Relaxed structures from a DFT study of Si on O's site in YOF (R-3m)

They can include metastable forms and reference structures, such as a clean host or a free molecule. Learned potentials proposed many of the starting structures, and made any amorphous part.

A periodic cell (F22O21SiY22, charge -4), relaxed in DD-RSH-CAM:
66
Lattice="7.5924 -6.5752 0 -7.5924 -2.1917 6.2998 -1.8981 -7.6711 -6.2998" pbc="T T T"
F 0.08 -9.63 -5.919
Y 1.843 -9.866 -4.562
Si -1.816 -7.575 -4.634
Y 3.45 -13.084 -4.536
Y -1.798 -10.147 -4.537
O 3.736 -10.926 -4.081
O 1.948 -7.742 -4.076
O 0.032 -11.144 -3.855
O -1.863 -9.906 -2.304
O 5.577 -9.854 -2.314
O 1.838 -9.848 -2.34
O -3.947 -6.517 -2.27
O -0.044 -13.236 -2.174
O -0.047 -6.558 -2.133
Y -1.935 -7.657 -1.916
Y -3.772 -10.936 -1.789
Y 3.739 -10.938 -1.77
Y 1.895 -7.561 -1.802
Y -0.001 -10.956 -1.666
Y -5.703 -7.705 -1.693
Y 5.73 -7.723 -1.69
Y 0.11 -4.4 -1.733
F -3.797 -8.764 -0.753
F -5.402 -12.078 -0.689
F 1.839 -11.953 -0.653
F -2.016 -11.9 -0.728
F 3.608 -8.919 -0.724
F -0.013 -8.775 -0.669
F -1.977 -5.446 -0.686
F 1.933 -5.511 -0.589
F -0.277 -2.388 -0.611
F -7.168 -8.974 -0.487
F -1.141 -13.719 0.396
F 4.992 -7.395 0.413
F -5.498 -7.48 0.625
F -0.058 -10.9 0.686
F -3.738 -10.841 0.744
F -1.912 -7.673 0.728
F 1.865 -7.684 0.693
F 0.044 -4.551 0.692
F -3.833 -4.396 0.731
F 3.619 -4.374 0.698
Y -1.924 -12.014 1.749
Y 3.762 -8.781 1.715
Y -1.869 -5.501 1.716
Y -0.02 -8.786 1.753
Y -3.815 -8.698 1.847
Y 1.835 -5.574 1.834
Y -7.217 -8.387 1.894
Y -5.627 -5.485 1.893
O -1.919 -3.295 2.195
O -1.858 -9.83 2.349
O 1.866 -9.827 2.325
O -0.009 -6.64 2.34
O -3.664 -6.491 2.328
O 3.625 -6.63 2.41
O -7.601 -6.253 2.433
O -1.81 -5.422 3.92
O -3.774 -2.238 3.954
O -3.66 -8.808 4.087
O 0.011 -8.749 4.086
O -5.625 -5.303 4.143
Y -3.87 -6.603 4.54
Y -5.676 -3.205 4.639
Y -0.058 -6.55 4.661
F -1.947 -7.305 5.695

A periodic cell (F22O21SiY22, charge -1, atomic moments summing to 0.5 μB), relaxed in r2SCAN:
66
Lattice="7.5924 -6.5752 0 -7.5924 -2.1917 6.2998 -1.8981 -7.6711 -6.2998" pbc="T T T"
F 0.079 -9.299 -5.816
Y 1.865 -9.823 -4.563
Y 3.394 -13.04 -4.533
Si -1.916 -7.649 -4.5
O 3.76 -10.907 -4.061
O 0.078 -11.134 -3.902
O -5.665 -9.899 -2.313
O -1.867 -9.895 -2.313
O 1.858 -9.85 -2.321
O 5.658 -9.867 -2.315
O -3.903 -6.567 -2.281
O 0.076 -6.507 -2.253
O -0.042 -13.214 -2.181
Y 3.774 -10.964 -1.769
Y -3.773 -10.949 -1.761
Y -1.881 -7.656 -1.794
Y 0.008 -10.985 -1.683
Y -5.715 -7.715 -1.678
Y 1.918 -7.674 -1.725
Y 5.693 -7.699 -1.703
Y 0.003 -4.349 -1.699
F -5.498 -12.076 -0.718
F 1.881 -12.001 -0.659
F -1.97 -11.925 -0.71
F 3.687 -8.911 -0.747
F -3.764 -8.772 -0.7
F -0.02 -8.75 -0.683
F -1.935 -5.49 -0.723
F 1.932 -5.506 -0.691
F -7.394 -8.943 -0.557
F -0.21 -2.289 -0.591
F 5.046 -7.382 0.425
F -1.363 -13.876 0.482
F 3.624 -4.339 0.637
F -3.771 -10.9 0.716
F 0.004 -10.94 0.699
F -1.896 -7.672 0.683
F 1.885 -7.703 0.664
F -5.553 -7.554 0.669
F 0.011 -4.574 0.653
F -3.787 -4.42 0.691
Y -1.892 -12.051 1.73
Y -3.725 -8.772 1.747
Y 3.807 -8.771 1.72
Y -1.92 -5.531 1.725
Y 0.004 -8.786 1.758
Y -7.319 -8.491 1.801
Y 1.831 -5.583 1.787
Y -5.639 -5.398 1.77
Y 0.105 -2.552 1.765
O -1.912 -3.328 2.219
O -1.864 -9.853 2.306
O -5.623 -9.831 2.28
O 1.902 -9.835 2.301
O -3.792 -6.575 2.328
O -0.024 -6.644 2.323
O 3.622 -6.632 2.408
O -7.492 -6.398 2.401
O -1.858 -5.469 3.943
O -3.749 -8.762 4.027
O 0.009 -8.792 4.081
O -5.648 -5.437 4.08
Y -3.768 -6.555 4.583
Y -0.022 -6.58 4.626
Y -5.653 -3.277 4.606
F -1.871 -7.407 5.71

A periodic cell (F22O21SiY22, charge -1, atomic moments summing to 0.5 μB), relaxed in r2SCAN:
66
Lattice="7.5924 -6.5752 0 -7.5924 -2.1917 6.2998 -1.8981 -7.6711 -6.2998" pbc="T T T"
F 0.06 -9.446 -5.856
Y 1.851 -9.827 -4.564
Y 3.415 -13.049 -4.516
Si -1.869 -7.632 -4.489
O 3.749 -10.912 -4.063
O 0.058 -11.141 -3.887
O -5.669 -9.893 -2.319
O -1.87 -9.884 -2.316
O 5.637 -9.867 -2.316
O 1.852 -9.843 -2.322
O -3.919 -6.548 -2.268
O 0.062 -6.498 -2.266
O -0.047 -13.23 -2.182
Y -3.775 -10.948 -1.763
Y 3.758 -10.95 -1.76
Y -1.908 -7.65 -1.787
Y -0.006 -10.981 -1.682
Y -5.723 -7.715 -1.689
Y 1.895 -7.668 -1.73
Y 5.681 -7.693 -1.7
Y -0.009 -4.341 -1.699
F -5.492 -12.065 -0.723
F 1.861 -11.984 -0.656
F -1.975 -11.913 -0.71
F 3.676 -8.87 -0.744
F -3.769 -8.773 -0.706
F -0.027 -8.738 -0.688
F -1.942 -5.486 -0.716
F 1.917 -5.503 -0.686
F -0.225 -2.287 -0.607
F -7.368 -8.963 -0.537
F -1.356 -13.865 0.469
F 5.21 -7.507 0.49
F 3.633 -4.342 0.646
F -3.779 -10.898 0.721
F -0.008 -10.924 0.698
F -1.908 -7.673 0.683
F 1.876 -7.702 0.665
F -5.542 -7.535 0.652
F 0.002 -4.571 0.656
F -3.795 -4.404 0.682
Y -1.905 -12.042 1.729
Y -3.73 -8.769 1.749
Y 3.804 -8.774 1.723
Y -1.927 -5.538 1.733
Y 0 -8.784 1.755
Y -7.296 -8.454 1.794
Y 1.83 -5.578 1.784
Y -5.642 -5.387 1.77
Y 0.087 -2.548 1.759
O -1.92 -3.349 2.238
O -5.628 -9.829 2.272
O -1.873 -9.847 2.308
O 1.897 -9.832 2.305
O -3.798 -6.571 2.33
O -0.031 -6.639 2.321
O 3.632 -6.628 2.379
O -7.508 -6.369 2.401
O -3.766 -8.758 4.031
O -1.859 -5.487 3.96
O 0.008 -8.789 4.081
O -5.652 -5.438 4.076
Y -3.78 -6.552 4.588
Y -0.032 -6.59 4.625
Y -5.658 -3.281 4.61
F -1.881 -7.467 5.719
